Relaxed structures: PbO

In PbO, every Pb atom was replaced by Sn or Ba. Each began in the structure of PbO, and the atoms and the lattice relaxed within its symmetry.

BaO (P4/nmm), unstable to distortion according to a learned potential, relaxed in PBE+D3(BJ) (Quantum ESPRESSO):
{"group": "P4/nmm", "origin": 2, "cell": {"a": 4.679, "c": 3.775}, "sites": [["Ba", "2c", 0.25, 0.25, 0.7086], ["O", "2a", 0.25, 0.75, 0]]}

BaO (P4/nmm), unstable to distortion according to a learned potential, relaxed in vdW-DF-cx (SIESTA):
{"group": "P4/nmm", "origin": 2, "cell": {"a": 4.652, "c": 3.66}, "sites": [["Ba", "2c", 0.25, 0.25, 0.6905], ["O", "2a", 0.25, 0.75, 0]]}

BaO (P4/nmm), held on the lattice of PbO, relaxed in vdW-DF-cx (SIESTA):
{"group": "P4/nmm", "origin": 2, "cell": {"a": 4.078, "c": 4.908}, "sites": [["Ba", "2c", 0.25, 0.25, 0.7382], ["O", "2a", 0.25, 0.75, 0]]}
